Relaxed structures: HgZn5S4Te2

Shear strain was applied to HgZn5S4Te2 between [11-20] and [0001]. The strain is the decrease of the right angle between them, in hundredths of a radian. Indices refer to the conventional cell of the ordered crystal (R3). Only the atoms relaxed in the strained cells.

HgZn5S4Te2 (R3), relaxed in LDA (SIESTA):
{"group": "R3", "cell": {"a": 6.863, "c": 19.456}, "sites": [["Hg", "3a", 0, 0, 0.1687], ["S", "3a", 0, 0, 0.038], ["S", "9b", 0.02, 0.6839, 0.5427], ["Te", "3a", 0, 0, 0.3754], ["Te", "3a", 0, 0, 0.7084], ["Zn", "3a", 0, 0, 0.5098], ["Zn", "3a", 0, 0, 0.8408], ["Zn", "9b", 0.0286, 0.6672, 0.6603]]}

HgZn5S4Te2 (R3), +1.5% shear strain between [11-20] and [0001], relaxed in HSE06 (our DFT code):
12
Lattice="3.4622 -6.6399 -2.0278 -0.0501 -6.6662 4.0557 -3.5624 -6.6925 -2.0278" pbc="T T T"
Zn -1.388 -6.794 -2.028
S -1.313 -9.144 -1.935
S 2.23 -9.116 -0.109
Zn 2.374 -6.765 -0.144
S -0.153 -19.272 0.001
Hg -0.112 -16.67 -0.001
Te -0.105 -12.476 0
Zn -0.066 -9.811 0
Te -0.055 -5.821 0
Zn -0.016 -3.196 0
S -1.122 -9.139 2.045
Zn -1.139 -6.788 2.173

HgZn5S4Te2 (R3), +1.5% shear strain between [11-20] and [0001], relaxed in PBEsol (our DFT code):
12
Lattice="3.4182 -6.5672 -2.002 -0.0494 -6.5932 4.0041 -3.5171 -6.6192 -2.002" pbc="T T T"
Zn -1.371 -6.722 -2.002
S -1.3 -9.041 -1.902
S 2.195 -9.014 -0.115
Zn 2.343 -6.694 -0.144
S -0.152 -19.067 0.001
Hg -0.109 -16.493 0
Te -0.104 -12.337 0
Zn -0.065 -9.704 0
Te -0.054 -5.752 0
Zn -0.015 -3.157 0
S -1.098 -9.036 2.017
Zn -1.123 -6.716 2.146

HgZn5S4Te2 (R3), +1.5% shear strain between [11-20] and [0001], relaxed in r2SCAN (our DFT code):
12
Lattice="3.4444 -6.6165 -2.0174 -0.0498 -6.6427 4.0348 -3.544 -6.6689 -2.0174" pbc="T T T"
Zn -1.379 -6.771 -2.014
S -1.313 -9.105 -1.909
S 2.207 -9.077 -0.122
Zn 2.356 -6.743 -0.144
S -0.154 -19.222 0.001
Hg -0.109 -16.62 0
Te -0.105 -12.436 0
Zn -0.065 -9.782 0
Te -0.055 -5.79 0
Zn -0.015 -3.177 0
S -1.097 -9.099 2.032
Zn -1.13 -6.765 2.158

HgZn5S4Te2 (R3), +1.5% shear strain between [11-20] and [0001], relaxed in LDA (SIESTA):
12
Lattice="3.3821 -6.4599 -1.9809 -0.0489 -6.4855 3.9618 -3.48 -6.5111 -1.9809" pbc="T T T"
Zn -1.391 -6.621 -1.978
S -1.289 -8.908 -1.879
Zn 2.33 -6.595 -0.17
S 2.172 -8.882 -0.118
S -0.154 -18.716 0.002
Hg -0.104 -16.173 0
Te -0.105 -12.153 0
Zn -0.062 -9.537 -0.001
Te -0.055 -5.674 -0.001
Zn -0.013 -3.099 0
S -1.08 -8.902 1.997
Zn -1.094 -6.615 2.148

HgZn5S4Te2 (R3), +3% shear strain between [11-20] and [0001], relaxed in HSE06 (our DFT code):
12
Lattice="3.4121 -6.6136 -2.0278 -0.1002 -6.6662 4.0557 -3.6125 -6.7188 -2.0278" pbc="T T T"
Zn -1.439 -6.805 -2.029
S -1.382 -9.155 -1.936
S 2.162 -9.099 -0.109
Zn 2.322 -6.747 -0.145
S -0.307 -19.271 0.002
Hg -0.223 -16.669 -0.001
Te -0.21 -12.476 -0.001
Zn -0.132 -9.811 0
Te -0.11 -5.822 0
Zn -0.032 -3.196 0
S -1.189 -9.146 2.044
Zn -1.189 -6.794 2.174

HgZn5S4Te2 (R3), +3% shear strain between [11-20] and [0001], relaxed in PBEsol (our DFT code):
12
Lattice="3.3687 -6.5412 -2.002 -0.0989 -6.5932 4.0041 -3.5665 -6.6452 -2.002" pbc="T T T"
Zn -1.422 -6.733 -2.002
S -1.367 -9.052 -1.902
S 2.129 -8.997 -0.115
Zn 2.291 -6.677 -0.144
S -0.305 -19.066 0.002
Hg -0.217 -16.492 -0.001
Te -0.209 -12.337 -0.001
Zn -0.129 -9.704 -0.001
Te -0.11 -5.753 -0.001
Zn -0.03 -3.158 0
S -1.163 -9.042 2.017
Zn -1.174 -6.722 2.147

HgZn5S4Te2 (R3), +3% shear strain between [11-20] and [0001], relaxed in r2SCAN (our DFT code):
12
Lattice="3.3945 -6.5903 -2.0174 -0.0997 -6.6427 4.0348 -3.5939 -6.6951 -2.0174" pbc="T T T"
Zn -1.431 -6.783 -2.014
S -1.381 -9.116 -1.91
S 2.14 -9.061 -0.122
Zn 2.304 -6.726 -0.144
S -0.308 -19.221 0.002
Hg -0.216 -16.619 -0.001
Te -0.21 -12.436 -0.001
Zn -0.13 -9.783 -0.001
Te -0.111 -5.79 -0.001
Zn -0.03 -3.178 0
S -1.163 -9.105 2.031
Zn -1.182 -6.77 2.159

HgZn5S4Te2 (R3), +3% shear strain between [11-20] and [0001], relaxed in LDA (SIESTA):
12
Lattice="3.3332 -6.4343 -1.9809 -0.0979 -6.4855 3.9618 -3.5289 -6.5366 -1.9809" pbc="T T T"
Zn -1.443 -6.631 -1.979
S -1.355 -8.918 -1.88
Zn 2.278 -6.581 -0.169
S 2.108 -8.867 -0.117
S -0.308 -18.715 0.003
Hg -0.207 -16.173 0.001
Te -0.211 -12.153 0
Zn -0.124 -9.537 -0.002
Te -0.112 -5.675 -0.002
Zn -0.025 -3.1 0
S -1.143 -8.906 1.997
Zn -1.146 -6.619 2.149

HgZn5S4Te2 (R3), +4.5% shear strain between [11-20] and [0001], relaxed in HSE06 (our DFT code):
12
Lattice="3.3621 -6.5873 -2.0278 -0.1503 -6.6662 4.0557 -3.6626 -6.7451 -2.0278" pbc="T T T"
Zn -1.491 -6.817 -2.029
S -1.45 -9.167 -1.936
S 2.094 -9.082 -0.109
Zn 2.27 -6.73 -0.145
S -0.462 -19.27 0.002
Hg -0.334 -16.667 -0.002
Te -0.315 -12.477 -0.001
Zn -0.197 -9.812 0
Te -0.165 -5.822 -0.001
Zn -0.047 -3.197 0
S -1.255 -9.152 2.044
Zn -1.24 -6.8 2.175

HgZn5S4Te2 (R3), +4.5% shear strain between [11-20] and [0001], relaxed in PBEsol (our DFT code):
12
Lattice="3.3193 -6.5152 -2.002 -0.1483 -6.5932 4.0041 -3.616 -6.6712 -2.002" pbc="T T T"
Zn -1.474 -6.745 -2.003
S -1.434 -9.064 -1.903
S 2.063 -8.981 -0.114
Zn 2.239 -6.66 -0.145
S -0.459 -19.064 0.003
Hg -0.324 -16.49 -0.001
Te -0.315 -12.337 -0.001
Zn -0.192 -9.705 -0.001
Te -0.166 -5.753 -0.001
Zn -0.044 -3.158 0
S -1.228 -9.048 2.016
Zn -1.225 -6.727 2.149

HgZn5S4Te2 (R3), +4.5% shear strain between [11-20] and [0001], relaxed in r2SCAN (our DFT code):
12
Lattice="3.3447 -6.5641 -2.0174 -0.1495 -6.6427 4.0348 -3.6437 -6.7213 -2.0174" pbc="T T T"
Zn -1.483 -6.794 -2.015
S -1.448 -9.128 -1.91
S 2.073 -9.045 -0.121
Zn 2.251 -6.709 -0.145
S -0.463 -19.219 0.003
Hg -0.324 -16.617 -0.001
Te -0.316 -12.437 -0.001
Zn -0.195 -9.783 -0.001
Te -0.167 -5.79 -0.001
Zn -0.045 -3.179 0.001
S -1.228 -9.11 2.031
Zn -1.233 -6.775 2.16

HgZn5S4Te2 (R3), +4.5% shear strain between [11-20] and [0001], relaxed in LDA (SIESTA):
12
Lattice="3.2843 -6.4087 -1.9809 -0.1468 -6.4855 3.9618 -3.5778 -6.5622 -1.9809" pbc="T T T"
Zn -1.497 -6.642 -1.979
S -1.419 -8.929 -1.881
Zn 2.224 -6.565 -0.169
S 2.045 -8.852 -0.116
S -0.464 -18.713 0.005
Hg -0.309 -16.172 0.001
Te -0.318 -12.153 0
Zn -0.185 -9.538 -0.003
Te -0.17 -5.675 -0.003
Zn -0.036 -3.101 0
S -1.205 -8.912 1.996
Zn -1.199 -6.624 2.15
